Relaxed structures from a DFT study of Al on Y's site in Y2O3 (Ia-3)

They can include metastable forms and reference structures, such as a clean host or a free molecule. Learned potentials proposed many of the starting structures, and made any amorphous part.

A periodic cell (AlO48Y31), relaxed in r2SCAN:
80
Lattice="0 0 -10.6087 0 10.6087 0 10.6087 0 0" pbc="T T T"
Al 0.012 0.013 -10.597
Y 5.31 0.007 -10.603
Y 8.029 2.233 -10.575
Y 2.627 2.972 -10.577
Y 0.006 5.31 -10.603
Y 5.31 5.311 -10.603
O 9.274 9.326 -9.751
O 3.848 1.392 -9.562
O 6.83 3.918 -9.566
O 1.498 6.734 -9.577
O 9.767 1.344 -9.316
O 1.292 9.77 -9.265
O 1.047 3.849 -9.217
O 6.364 6.827 -9.239
O 4.214 9.128 -9.232
O 6.734 1.032 -9.11
O 3.93 4.264 -9.104
O 9.246 6.408 -9.115
Y 0.036 8.031 -8.375
Y 5.331 2.661 -8.301
Y 2.971 0.032 -7.981
Y 7.628 5.323 -7.963
Y 8.386 10.584 -8.019
Y 2.309 5.332 -7.947
Y 0.032 2.627 -7.638
Y 5.296 7.973 -7.616
O 1.393 1.047 -6.759
O 9.251 4.256 -6.816
O 3.927 6.364 -6.783
O 6.702 9.575 -6.821
O 4.264 1.505 -6.679
O 6.363 3.825 -6.682
O 1.044 6.832 -6.69
O 9.588 9.121 -6.721
O 9.128 1.376 -6.396
O 6.796 6.692 -6.353
O 3.795 9.25 -6.351
O 1.504 3.93 -6.345
Y 0.006 0.006 -5.299
Y 5.311 0.006 -5.298
Y 2.662 2.31 -5.277
Y 7.973 2.993 -5.313
Y 0.005 5.311 -5.298
Y 5.31 5.311 -5.298
Y 2.646 7.629 -5.284
Y 7.958 8.311 -5.32
O 9.115 6.691 -4.252
O 6.826 1.37 -4.246
O 3.824 3.928 -4.245
O 1.492 9.246 -4.201
O 1.033 1.499 -3.875
O 9.575 3.788 -3.907
O 4.257 6.798 -3.916
O 6.356 9.114 -3.919
O 3.918 1.045 -3.778
O 6.693 4.257 -3.813
O 1.37 6.364 -3.781
O 9.228 9.574 -3.838
Y 5.323 2.647 -2.982
Y 10.588 7.994 -2.958
Y 8.312 5.289 -2.65
Y 2.234 0.036 -2.578
Y 2.993 5.298 -2.635
Y 7.649 10.589 -2.616
Y 5.288 7.959 -2.297
Y 10.583 2.591 -2.223
O 1.376 4.213 -1.482
O 6.691 6.357 -1.495
O 3.887 9.589 -1.487
O 6.405 1.493 -1.364
O 4.256 3.794 -1.359
O 9.573 6.771 -1.38
O 9.325 0.858 -1.336
O 0.859 9.274 -1.283
O 9.121 3.888 -1.02
O 3.789 6.703 -1.033
O 6.771 9.229 -1.035
O 1.343 1.294 -0.839
Y 7.993 7.651 -0.02
Y 2.591 8.386 -0.024

A periodic cell (AlO48Y31, charge +2), relaxed in r2SCAN:
80
Lattice="0 0 -10.6087 0 10.6087 0 10.6087 0 0" pbc="T T T"
Y 8.005 2.271 -10.571
Y 2.7 3.017 -10.6
Y 0.03 5.292 -10.585
Y 5.369 5.272 -10.607
Y 2.8 8.235 -10.499
Al 10.402 10.424 -10.108
O 3.857 1.381 -9.556
O 6.885 3.88 -9.566
O 1.522 6.7 -9.533
O 9.157 9.254 -9.525
O 1.258 9.645 -9.429
O 9.736 1.286 -9.343
O 1.057 3.814 -9.219
O 6.364 6.801 -9.224
O 4.261 9.105 -9.204
O 6.728 1.023 -9.124
O 3.993 4.283 -9.08
O 9.245 6.37 -9.101
Y 5.338 2.652 -8.289
Y 0.006 7.899 -8.277
Y 2.991 0.037 -7.977
Y 2.341 5.288 -7.93
Y 7.633 5.293 -7.94
Y 8.269 10.576 -7.886
Y 0.038 2.628 -7.635
Y 5.295 7.915 -7.579
O 1.377 0.996 -6.832
O 9.26 4.236 -6.813
O 6.667 9.535 -6.791
O 4.255 1.464 -6.714
O 6.37 3.794 -6.669
O 3.919 6.346 -6.748
O 1.057 6.796 -6.66
O 9.574 9.091 -6.688
O 9.129 1.365 -6.387
O 1.499 3.894 -6.364
O 3.756 9.24 -6.354
O 6.795 6.657 -6.347
Y 2.677 2.315 -5.329
Y 7.986 2.983 -5.3
Y 0.026 5.269 -5.299
Y 5.317 5.286 -5.29
Y 7.933 8.27 -5.327
Y 0.003 10.604 -5.294
Y 5.286 10.594 -5.317
Y 2.645 7.617 -5.249
O 6.806 1.347 -4.277
O 3.829 3.906 -4.253
O 9.123 6.675 -4.242
O 1.451 9.217 -4.086
O 1.061 1.514 -3.992
O 9.601 3.799 -3.917
O 4.263 6.785 -3.904
O 6.32 9.093 -3.927
O 9.173 9.543 -3.895
O 3.953 1.041 -3.811
O 6.719 4.248 -3.797
O 1.358 6.351 -3.785
Y 10.485 7.936 -3.06
Y 5.341 2.66 -2.992
Y 2.352 0.131 -2.669
Y 7.58 10.533 -2.711
Y 8.331 5.25 -2.635
Y 3.021 5.298 -2.646
Y 0.152 2.686 -2.306
Y 5.299 7.925 -2.296
O 9.428 0.841 -1.608
O 1.408 4.339 -1.461
O 6.738 6.351 -1.488
O 6.475 1.481 -1.381
O 4.32 3.814 -1.374
O 3.791 9.51 -1.446
O 9.635 6.835 -1.349
O 10.306 10.238 -1.31
O 1.713 1.538 -1.198
O 9.179 3.831 -1.043
O 3.855 6.662 -1.003
O 6.757 9.225 -1.04
Y 5.313 0.029 -0.005
Y 7.962 7.627 0

A periodic cell (AlO48Y31, charge +4), relaxed in r2SCAN:
80
Lattice="0 0 -10.6087 0 10.6087 0 10.6087 0 0" pbc="T T T"
Y 7.982 2.301 -10.56
Y 2.671 2.974 -10.551
Y 0.029 5.296 -10.592
Y 2.835 8.223 -10.486
Al 0.039 0.039 -10.139
O 3.846 1.37 -9.575
O 6.852 3.893 -9.563
O 1.524 6.699 -9.552
O 9.306 9.348 -9.624
O 1.353 9.675 -9.394
O 9.75 1.371 -9.338
O 1.063 3.818 -9.215
O 6.369 6.802 -9.244
O 4.294 9.116 -9.201
O 6.737 1.033 -9.124
O 3.941 4.236 -9.109
O 9.257 6.402 -9.119
Y 5.348 2.64 -8.279
Y 0.04 7.95 -8.318
Y 2.998 0.021 -7.956
Y 7.646 5.303 -7.956
Y 2.324 5.301 -7.93
Y 8.319 10.586 -7.936
Y 0.04 2.641 -7.611
Y 5.317 7.926 -7.593
O 1.386 1.002 -6.795
O 9.255 4.235 -6.82
O 3.927 6.337 -6.768
O 6.693 9.55 -6.819
O 4.255 1.474 -6.707
O 6.371 3.8 -6.684
O 1.064 6.816 -6.666
O 9.603 9.108 -6.708
O 9.145 1.359 -6.38
O 1.504 3.902 -6.352
O 6.8 6.657 -6.364
O 3.763 9.229 -6.349
Y 7.94 8.275 -5.357
Y 0.008 0.006 -5.285
Y 2.68 2.315 -5.311
Y 7.973 2.973 -5.318
Y 0.016 5.275 -5.321
Y 5.321 5.276 -5.293
Y 5.29 10.596 -5.34
Y 2.66 7.619 -5.248
O 6.793 1.344 -4.295
O 9.115 6.666 -4.267
O 3.841 3.896 -4.243
O 6.302 9.071 -3.958
O 1.486 9.222 -4.025
O 1.085 1.508 -3.89
O 9.595 3.79 -3.917
O 4.254 6.761 -3.911
O 9.178 9.538 -3.889
O 3.944 1.03 -3.782
O 6.721 4.243 -3.805
O 1.355 6.322 -3.787
Y 10.487 7.891 -3.091
Y 5.353 2.651 -2.992
Y 7.524 10.508 -2.753
Y 2.37 0.1 -2.652
Y 3.014 5.268 -2.647
Y 8.31 5.263 -2.645
Y 0.065 2.71 -2.321
Y 5.293 7.909 -2.305
O 9.295 0.898 -1.635
O 1.414 4.203 -1.474
O 6.741 6.353 -1.48
O 6.478 1.475 -1.387
O 4.277 3.75 -1.357
O 9.649 6.84 -1.363
O 3.801 9.509 -1.438
O 10.176 10.417 -1.331
O 6.761 9.214 -1.057
O 9.158 3.858 -1.048
O 3.854 6.638 -1.021
O 1.365 1.194 -0.811
Y 5.346 0.01 -0.003
Y 5.367 5.265 -0.019
Y 7.992 7.656 -0.015

A periodic cell (AlO48Y31, charge -2), relaxed in r2SCAN:
80
Lattice="0 0 -10.6087 0 10.6087 0 10.6087 0 0" pbc="T T T"
Y 5.364 10.588 -10.601
Y 2.579 2.96 -10.442
Al 0.731 0.731 -9.878
O 4.005 1.418 -9.629
O 6.821 3.913 -9.592
O 1.488 6.767 -9.549
O 9.687 1.345 -9.358
O 8.877 9.072 -9.371
O 1.251 9.687 -9.264
O 0.98 4.005 -9.191
O 6.303 6.78 -9.238
O 4.231 9.168 -9.207
O 6.767 1.06 -9.119
O 3.911 4.265 -9.082
O 9.232 6.321 -9.134
Y 10.547 8.024 -8.36
Y 5.363 2.659 -8.324
Y 2.96 0.167 -8.029
Y 7.626 5.298 -7.976
Y 8.324 10.586 -7.97
Y 2.284 5.364 -7.95
Y 0.166 2.579 -7.65
Y 5.284 7.988 -7.619
O 9.234 4.264 -6.816
O 3.925 6.366 -6.786
O 6.676 9.58 -6.796
O 4.265 1.526 -6.696
O 6.365 3.822 -6.683
O 1.017 6.823 -6.695
O 1.418 0.982 -6.604
O 9.593 9.123 -6.634
O 9.167 1.402 -6.38
O 6.786 6.686 -6.363
O 1.525 3.912 -6.344
O 3.794 9.235 -6.344
Y 7.988 2.99 -5.324
Y 5.303 5.304 -5.305
Y 10.596 5.293 -5.34
Y 2.633 7.628 -5.31
Y 7.951 8.296 -5.315
Y 5.269 10.596 -5.315
Y 10.587 0.009 -5.246
Y 2.659 2.285 -5.245
O 6.78 1.371 -4.305
O 9.086 6.648 -4.297
O 1.473 9.233 -4.288
O 3.821 3.926 -4.243
O 6.312 9.085 -3.961
O 9.58 3.813 -3.932
O 4.245 6.787 -3.923
O 3.913 1.018 -3.786
O 1.06 1.49 -3.842
O 6.686 4.246 -3.824
O 1.371 6.303 -3.829
O 9.199 9.527 -3.8
Y 5.299 2.634 -2.982
Y 0.001 7.935 -3.008
Y 7.601 0.001 -2.674
Y 8.296 5.294 -2.657
Y 2.99 5.286 -2.62
Y 2.249 10.547 -2.584
Y 10.586 2.64 -2.285
Y 5.293 7.951 -2.312
O 9.073 1.239 -1.731
O 6.647 6.312 -1.524
O 1.241 8.877 -1.536
O 3.976 9.595 -1.485
O 6.321 1.475 -1.377
O 4.263 3.793 -1.374
O 1.402 4.229 -1.442
O 9.527 6.81 -1.409
O 6.809 9.199 -1.082
O 9.124 3.975 -1.015
O 3.812 6.677 -1.028
O 1.345 1.251 -0.922
Y 8.024 2.249 -0.062
Y 5.292 5.269 -0.013
Y 0.008 5.364 -0.022
Y 7.934 7.601 0.001
Y 2.641 8.324 -0.021

A periodic cell (AlO48Y31, charge -1, atomic moments summing to 0.5 μB), relaxed in r2SCAN:
80
Lattice="0 0 -10.6087 0 10.6087 0 10.6087 0 0" pbc="T T T"
Al 0.006 0.035 -10.595
Y 5.295 0.002 -10.591
Y 8.024 2.238 -10.576
Y 2.623 2.962 -10.583
Y 0.006 5.33 -10.597
Y 5.304 5.317 -10.603
O 9.283 9.336 -9.754
O 3.83 1.378 -9.567
O 6.822 3.915 -9.569
O 1.509 6.746 -9.586
O 1.28 9.842 -9.362
O 9.764 1.351 -9.334
O 1.041 3.85 -9.231
O 6.372 6.824 -9.242
O 4.209 9.113 -9.228
O 6.727 1.034 -9.113
O 3.925 4.255 -9.113
O 9.254 6.397 -9.113
Y 5.306 2.642 -8.299
Y 0.118 8.097 -8.322
Y 2.292 5.32 -7.953
Y 7.634 5.323 -7.966
Y 8.375 10.576 -8.025
Y 2.918 10.558 -7.923
Y 0.03 2.627 -7.646
Y 5.305 7.976 -7.612
O 1.403 1.116 -6.777
O 9.236 4.238 -6.814
O 3.912 6.364 -6.811
O 6.714 9.582 -6.826
O 4.266 1.491 -6.669
O 6.351 3.815 -6.687
O 0.983 6.712 -6.702
O 9.523 9.097 -6.737
O 9.137 1.359 -6.418
O 6.79 6.687 -6.355
O 1.506 3.919 -6.344
O 3.916 9.237 -6.299
Y 2.583 7.676 -5.382
Y 0.08 10.539 -5.38
Y 5.333 0.011 -5.296
Y 2.665 2.313 -5.281
Y 7.974 2.974 -5.324
Y 0.002 5.285 -5.297
Y 5.291 5.323 -5.307
Y 7.96 8.304 -5.321
O 9.104 6.674 -4.252
O 6.847 1.375 -4.226
O 3.824 3.934 -4.247
O 1.514 9.234 -4.159
O 1.045 1.488 -3.893
O 9.556 3.767 -3.904
O 4.253 6.812 -3.934
O 6.379 9.12 -3.908
O 9.248 9.564 -3.858
O 3.934 1.055 -3.77
O 6.687 4.263 -3.824
O 1.361 6.364 -3.803
Y 5.328 2.653 -2.978
Y 10.595 7.991 -2.964
Y 2.986 5.32 -2.661
Y 8.305 5.286 -2.651
Y 2.235 0.036 -2.584
Y 7.672 10.58 -2.617
Y 5.287 7.963 -2.31
Y 10.586 2.585 -2.242
O 1.374 4.22 -1.498
O 6.689 6.356 -1.495
O 3.896 9.595 -1.488
O 6.408 1.491 -1.363
O 4.255 3.802 -1.365
O 9.569 6.772 -1.384
O 9.333 0.85 -1.332
O 0.869 9.259 -1.318
O 9.123 3.886 -1.022
O 3.789 6.708 -1.044
O 6.778 9.228 -1.029
O 1.336 1.306 -0.866
Y 8.015 7.656 -0.003
Y 2.583 8.397 -0.041

A periodic cell (AlO48Y31, charge +1, atomic moments summing to 0.9 μB), relaxed in r2SCAN:
80
Lattice="0 0 -10.6087 0 10.6087 0 10.6087 0 0" pbc="T T T"
Al 0.01 0.01 -10.599
Y 5.31 0.007 -10.603
Y 8.022 2.241 -10.575
Y 2.631 2.973 -10.577
Y 0.006 5.31 -10.602
Y 5.31 5.311 -10.603
O 9.274 9.334 -9.756
O 3.844 1.392 -9.56
O 6.83 3.919 -9.564
O 1.499 6.733 -9.577
O 9.771 1.342 -9.325
O 1.285 9.774 -9.267
O 1.048 3.845 -9.217
O 6.364 6.827 -9.239
O 4.21 9.128 -9.234
O 6.734 1.032 -9.11
O 3.929 4.261 -9.103
O 9.247 6.414 -9.114
Y 0.037 8.025 -8.367
Y 5.334 2.659 -8.3
Y 2.973 0.031 -7.978
Y 2.31 5.335 -7.95
Y 7.631 5.325 -7.962
Y 8.378 10.582 -8.01
Y 0.032 2.63 -7.636
Y 5.294 7.971 -7.62
O 1.392 1.047 -6.763
O 9.251 4.256 -6.815
O 3.927 6.363 -6.784
O 6.701 9.573 -6.821
O 4.261 1.506 -6.679
O 6.363 3.823 -6.682
O 1.046 6.832 -6.69
O 9.588 9.121 -6.721
O 9.128 1.374 -6.401
O 6.798 6.693 -6.352
O 3.795 9.251 -6.351
O 1.505 3.929 -6.349
Y 0.006 0.006 -5.298
Y 5.311 0.006 -5.298
Y 2.659 2.311 -5.274
Y 7.972 2.989 -5.315
Y 0.006 5.311 -5.298
Y 5.31 5.311 -5.298
Y 2.647 7.632 -5.283
Y 7.962 8.31 -5.323
O 6.826 1.37 -4.246
O 3.823 3.928 -4.246
O 9.115 6.691 -4.248
O 1.493 9.247 -4.195
O 1.033 1.499 -3.876
O 9.574 3.788 -3.908
O 4.257 6.799 -3.916
O 6.359 9.114 -3.918
O 3.919 1.047 -3.777
O 6.694 4.258 -3.812
O 1.369 6.364 -3.782
O 9.229 9.572 -3.834
Y 5.326 2.649 -2.978
Y 10.588 7.989 -2.96
Y 2.242 0.037 -2.585
Y 2.989 5.295 -2.636
Y 8.31 5.286 -2.647
Y 7.648 10.589 -2.62
Y 5.286 7.962 -2.298
Y 10.582 2.597 -2.23
O 1.374 4.208 -1.482
O 6.691 6.36 -1.495
O 3.887 9.589 -1.487
O 6.41 1.493 -1.363
O 4.256 3.794 -1.358
O 9.572 6.776 -1.379
O 9.333 0.853 -1.335
O 0.855 9.274 -1.274
O 9.121 3.889 -1.02
O 3.789 6.702 -1.034
O 6.775 9.23 -1.037
O 1.342 1.285 -0.836
Y 7.988 7.649 -0.02
Y 2.599 8.379 -0.024

A periodic cell (AlO48Y31, charge +3, atomic moments summing to 0.9 μB), relaxed in r2SCAN:
80
Lattice="0 0 -10.6087 0 10.6087 0 10.6087 0 0" pbc="T T T"
Y 7.992 2.29 -10.558
Y 2.708 3.023 -10.552
Y 0.028 5.291 -10.594
Y 2.814 8.227 -10.495
Al 10.45 10.481 -10.012
O 3.848 1.375 -9.574
O 6.864 3.886 -9.566
O 9.191 9.282 -9.567
O 1.514 6.703 -9.543
O 1.29 9.663 -9.403
O 9.73 1.323 -9.306
O 1.055 3.816 -9.222
O 6.361 6.796 -9.234
O 4.271 9.107 -9.205
O 6.727 1.031 -9.116
O 3.962 4.262 -9.103
O 9.248 6.369 -9.115
Y 5.334 2.648 -8.289
Y 0.004 7.896 -8.282
Y 2.999 0.03 -7.966
Y 2.334 5.293 -7.933
Y 7.63 5.298 -7.947
Y 8.263 10.576 -7.881
Y 0.036 2.635 -7.62
Y 5.303 7.913 -7.585
O 1.376 0.992 -6.817
O 9.253 4.23 -6.821
O 3.924 6.337 -6.765
O 6.67 9.534 -6.793
O 4.257 1.464 -6.714
O 6.366 3.797 -6.68
O 1.057 6.798 -6.67
O 9.577 9.095 -6.686
O 9.129 1.356 -6.373
O 1.501 3.896 -6.364
O 3.76 9.232 -6.351
O 6.8 6.658 -6.349
Y 2.684 2.32 -5.336
Y 7.971 2.978 -5.315
Y 0.019 5.267 -5.328
Y 5.316 5.282 -5.298
Y 2.664 7.599 -5.264
Y 7.933 8.269 -5.33
Y -0.001 10.603 -5.291
Y 5.292 10.59 -5.331
O 6.803 1.342 -4.286
O 3.837 3.896 -4.25
O 9.12 6.66 -4.263
O 1.472 9.201 -4.077
O 1.078 1.511 -3.956
O 9.59 3.801 -3.931
O 4.263 6.772 -3.906
O 6.316 9.088 -3.933
O 3.956 1.04 -3.807
O 6.719 4.247 -3.806
O 1.364 6.316 -3.801
O 9.193 9.534 -3.848
Y 10.505 7.873 -3.097
Y 5.36 2.658 -2.996
Y 2.381 0.087 -2.723
Y 3.026 5.279 -2.652
Y 7.551 10.521 -2.729
Y 8.31 5.258 -2.643
Y 0.086 2.723 -2.348
Y 5.292 7.919 -2.301
O 9.374 0.895 -1.578
O 1.412 4.254 -1.479
O 6.732 6.349 -1.487
O 6.489 1.48 -1.381
O 4.299 3.777 -1.368
O 9.646 6.849 -1.361
O 3.788 9.515 -1.446
O 10.423 10.546 -1.258
O 1.583 1.416 -1.09
O 9.164 3.853 -1.052
O 3.85 6.651 -1.009
O 6.76 9.217 -1.048
Y 5.333 0.02 0.001
Y 5.365 5.268 -0.005
Y 7.961 7.626 -0.004

A periodic cell (AlO48Y31), relaxed in r2SCAN:
80
Lattice="0 0 -10.6087 0 10.6087 0 10.6087 0 0" pbc="T T T"
Y 0.037 0.024 -10.584
Y 7.939 2.3 -10.607
Y 2.639 2.941 -10.554
Y 5.304 5.288 -10.599
Y 7.958 7.617 -10.602
Y 2.687 8.3 -10.603
Y 5.261 10.573 -10.562
O 6.79 3.914 -9.567
O 1.501 6.695 -9.563
O 9.169 9.24 -9.563
O 4.386 8.949 -9.399
O 3.579 1.158 -9.219
O 9.565 1.498 -9.222
O 1.042 3.816 -9.234
O 6.37 6.775 -9.223
O 6.659 1.033 -9.112
O 3.919 4.21 -9.101
O 9.253 6.367 -9.109
O 1.535 9.65 -8.995
Y 0.037 7.971 -8.299
Y 5.275 2.61 -8.244
Y 8.307 0 -7.958
Y 2.313 5.305 -7.961
Y 7.616 5.304 -7.959
Al 2.743 10.608 -7.96
Y 5.273 7.998 -7.674
Y 0.038 2.636 -7.619
O 1.538 0.959 -6.921
O 9.254 4.243 -6.81
O 3.918 6.397 -6.816
O 6.658 9.575 -6.808
O 6.372 3.837 -6.696
O 1.042 6.793 -6.685
O 9.566 9.111 -6.695
O 3.581 9.455 -6.694
O 4.396 1.671 -6.511
O 9.17 1.37 -6.353
O 1.502 3.914 -6.357
O 6.79 6.696 -6.353
Y 5.26 0.036 -5.358
Y 2.639 7.665 -5.362
Y 2.688 2.31 -5.315
Y 7.958 2.994 -5.317
Y 5.304 5.321 -5.319
Y 10.608 5.3 -5.308
Y 7.939 8.308 -5.312
Y 0.037 10.586 -5.332
O 6.788 1.367 -4.283
O 9.116 6.688 -4.264
O 1.507 9.229 -4.261
O 3.807 3.943 -4.245
O 1.031 1.487 -3.961
O 4.247 6.845 -3.965
O 9.565 3.811 -3.927
O 6.331 9.124 -3.936
O 3.916 1.027 -3.794
O 6.68 4.264 -3.822
O 1.391 6.365 -3.839
O 9.244 9.58 -3.83
Y 5.297 2.645 -3.003
Y 10.607 7.96 -2.996
Y 2.3 0 -2.655
Y 7.599 0.001 -2.655
Y 2.988 5.305 -2.654
Y 8.296 5.304 -2.655
Y 10.606 2.646 -2.313
Y 5.297 7.965 -2.307
O 9.244 1.027 -1.477
O 1.39 4.242 -1.473
O 6.68 6.346 -1.489
O 3.915 9.582 -1.513
O 6.33 1.486 -1.374
O 9.563 6.798 -1.382
O 4.246 3.764 -1.344
O 1.03 9.121 -1.347
O 3.808 6.667 -1.062
O 1.508 1.378 -1.049
O 9.116 3.921 -1.045
O 6.787 9.242 -1.025
Y 0 5.309 -0.003

A periodic cell (AlO48Y31, charge +2), relaxed in r2SCAN:
80
Lattice="0 0 -10.6087 0 10.6087 0 10.6087 0 0" pbc="T T T"
Y 5.292 0.052 -10.576
Y 7.945 2.324 -10.587
Y 2.614 2.987 -10.58
Y 5.301 5.281 -10.584
Y 10.595 5.306 -10.6
Y 7.968 7.614 -10.597
O 9.147 9.236 -9.555
O 6.783 3.916 -9.542
O 1.472 6.719 -9.54
O 3.558 1.248 -9.369
O 9.553 1.498 -9.225
O 1.035 3.834 -9.22
O 6.35 6.798 -9.212
O 6.639 1.035 -9.079
O 3.916 4.233 -9.082
O 9.236 6.37 -9.091
O 4.209 9.035 -9.064
O 1.454 9.739 -9.139
Y 0.004 7.97 -8.285
Al 2.585 0.224 -8.236
Y 5.261 2.622 -8.224
Y 2.31 5.31 -7.95
Y 7.641 5.258 -7.951
Y 8.307 10.607 -7.951
O 3.75 9.503 -7.686
Y 0.025 2.643 -7.624
Y 5.443 7.851 -7.571
O 1.535 0.956 -6.98
O 9.247 4.224 -6.804
O 3.935 6.436 -6.751
O 6.675 9.535 -6.755
O 6.359 3.801 -6.665
O 1.026 6.773 -6.666
O 9.569 9.111 -6.675
O 4.349 1.545 -6.552
O 1.512 3.9 -6.351
O 9.175 1.359 -6.341
O 6.841 6.64 -6.316
Y 5.424 0.119 -5.283
Y 2.703 2.296 -5.315
Y 7.986 2.99 -5.296
Y 5.323 5.277 -5.264
Y 10.588 5.263 -5.309
Y 7.98 8.292 -5.269
Y 0.039 10.58 -5.323
Y 2.577 7.482 -5.233
O 1.605 9.219 -4.324
O 6.831 1.369 -4.237
O 3.815 3.915 -4.228
O 9.132 6.674 -4.244
O 1.066 1.466 -3.967
O 9.563 3.807 -3.922
O 4.254 6.802 -3.901
O 6.342 9.123 -3.902
O 3.97 1 -3.783
O 6.685 4.244 -3.79
O 1.39 6.322 -3.817
O 9.273 9.574 -3.807
Y 5.302 2.659 -2.962
Y 10.6 7.94 -2.989
Y 2.327 0.008 -2.647
Y 3.009 5.281 -2.605
Y 8.294 5.302 -2.634
Y 7.62 10.589 -2.609
Y 0 2.652 -2.324
Y 5.292 7.961 -2.268
O 9.212 1.062 -1.496
O 1.377 4.259 -1.472
O 6.674 6.356 -1.471
O 9.568 6.813 -1.373
O 1.029 9.112 -1.391
O 3.91 9.568 -1.377
O 6.309 1.47 -1.335
O 4.252 3.783 -1.337
O 1.491 1.385 -1.066
O 9.114 3.927 -1.031
O 3.798 6.689 -1.001
O 6.754 9.254 -0.964
Y 10.581 0.03 -0.032
Y 2.574 8.297 -0.022

A periodic cell (AlO48Y31, charge +4), relaxed in r2SCAN:
80
Lattice="0 0 -10.6087 0 10.6087 0 10.6087 0 0" pbc="T T T"
Y 7.914 2.339 -10.604
Y 2.618 2.969 -10.569
O 6.769 3.935 -9.55
O 1.415 6.744 -9.551
O 9.289 9.226 -9.555
O 3.654 1.237 -9.255
O 9.552 1.5 -9.267
O 4.011 8.98 -9.269
O 1.036 3.84 -9.237
O 6.274 6.878 -9.233
O 6.643 1.024 -9.131
O 3.917 4.223 -9.104
O 9.171 6.336 -9.101
O 2.689 9.531 -8.906
Y 5.305 2.651 -8.264
Y 10.504 7.814 -8.242
Y 2.305 5.309 -7.956
Y 8.314 10.605 -7.971
Y 7.576 5.295 -7.945
Al 3.123 0.297 -7.625
Y 0.028 2.63 -7.645
Y 5.299 7.957 -7.562
O 1.53 0.886 -6.975
O 9.226 4.243 -6.827
O 3.911 6.392 -6.792
O 6.677 9.572 -6.802
O 4.212 1.465 -6.681
O 6.327 3.788 -6.67
O 1.037 6.769 -6.669
O 9.555 9.096 -6.696
O 3.727 9.443 -6.522
O 9.174 1.365 -6.381
O 1.488 3.891 -6.37
O 6.759 6.7 -6.351
Y 5.321 0.008 -5.295
Y 2.642 2.321 -5.293
Y 7.976 2.979 -5.317
Y 5.286 5.314 -5.291
Y 10.605 5.284 -5.306
Y 2.629 7.665 -5.333
Y 7.953 8.312 -5.302
Y 0.028 10.571 -5.348
O 6.792 1.375 -4.272
O 3.803 3.912 -4.268
O 9.105 6.686 -4.272
O 1.494 9.236 -4.244
O 1.032 1.497 -3.972
O 4.24 6.824 -3.957
O 9.551 3.817 -3.935
O 6.331 9.124 -3.925
O 3.922 1.048 -3.808
O 6.671 4.268 -3.828
O 1.381 6.364 -3.828
O 9.226 9.583 -3.829
Y 5.299 2.664 -2.998
Y 10.579 7.955 -3.018
Y 2.306 0.01 -2.667
Y 2.972 5.277 -2.682
Y 8.276 5.314 -2.661
Y 7.59 10.605 -2.669
Y 10.596 2.681 -2.345
Y 5.303 7.95 -2.324
O 9.201 1.063 -1.513
O 1.369 4.254 -1.479
O 6.68 6.366 -1.476
O 3.895 9.544 -1.485
O 6.283 1.479 -1.354
O 4.234 3.772 -1.355
O 9.549 6.814 -1.377
O 0.987 9.137 -1.349
O 1.487 1.382 -1.053
O 9.094 3.927 -1.059
O 3.802 6.638 -1.099
O 6.754 9.27 -0.987
Y 2.567 8.145 -0.202
Y 10.513 0.095 -0.12
Y 5.256 0.046 -0.022
Y 5.292 5.297 0
Y 10.564 5.284 -0.016
Y 7.939 7.639 -0.004

A periodic cell (AlO48Y31, charge -2), relaxed in r2SCAN:
80
Lattice="0 0 -10.6087 0 10.6087 0 10.6087 0 0" pbc="T T T"
Y 0.06 0.137 -10.575
Y 5.27 5.277 -10.578
Y 7.942 7.623 -10.578
Y 2.706 8.314 -10.592
Y 2.499 2.915 -10.496
Y 5.276 10.537 -10.54
O 6.767 3.908 -9.566
O 1.501 6.735 -9.583
O 9.175 9.263 -9.566
O 3.731 1.193 -9.402
O 4.458 8.856 -9.402
O 9.406 1.554 -9.25
O 0.944 3.996 -9.237
O 6.392 6.728 -9.209
O 6.648 1.02 -9.117
O 3.874 4.187 -9.1
O 9.256 6.393 -9.108
O 1.529 9.608 -9.051
Al 2.157 0.636 -8.549
Y 5.272 2.589 -8.265
Y 0.052 7.995 -8.313
Y 8.305 0.01 -7.975
Y 2.292 5.319 -7.966
Y 7.63 5.292 -7.959
Y 0.078 2.598 -7.735
Y 5.277 7.982 -7.59
O 1.544 0.897 -6.839
O 9.264 4.259 -6.815
O 3.93 6.285 -6.802
O 6.731 9.568 -6.811
O 6.403 3.818 -6.707
O 1.046 6.792 -6.688
O 9.585 9.108 -6.703
O 4.456 1.674 -6.501
O 9.188 1.364 -6.375
O 1.517 3.885 -6.382
O 6.811 6.669 -6.33
O 4.003 9.057 -6.118
Y 2.715 2.271 -5.345
Y 7.985 2.973 -5.336
Y 0.016 5.282 -5.332
Y 5.313 5.265 -5.317
Y 2.697 7.581 -5.291
Y 7.968 8.302 -5.313
Y 0.059 10.572 -5.347
Y 5.296 10.598 -5.346
O 9.139 6.682 -4.277
O 1.496 9.188 -4.261
O 6.857 1.368 -4.238
O 3.809 3.902 -4.245
O 1.033 1.483 -3.998
O 9.564 3.82 -3.95
O 4.287 6.728 -3.898
O 6.401 9.089 -3.901
O 3.936 1.019 -3.793
O 6.694 4.239 -3.82
O 1.379 6.307 -3.781
O 9.267 9.572 -3.829
Y 5.301 2.617 -2.993
Y 0.018 7.963 -2.989
Y 8.287 5.318 -2.671
Y 2.316 10.587 -2.688
Y 3.007 5.251 -2.623
Y 7.627 10.593 -2.645
Y 10.607 2.659 -2.358
Y 5.31 7.94 -2.306
O 9.24 1.084 -1.507
O 1.356 4.247 -1.47
O 6.67 6.325 -1.474
O 3.932 9.559 -1.525
O 6.321 1.445 -1.378
O 9.522 6.84 -1.396
O 1.044 9.14 -1.356
O 4.258 3.755 -1.346
O 1.514 1.401 -1.204
O 9.095 3.955 -1.071
O 3.798 6.653 -1.047
O 6.81 9.217 -1.032
Y 7.896 2.325 -0.033
Y 10.593 5.37 -0.035
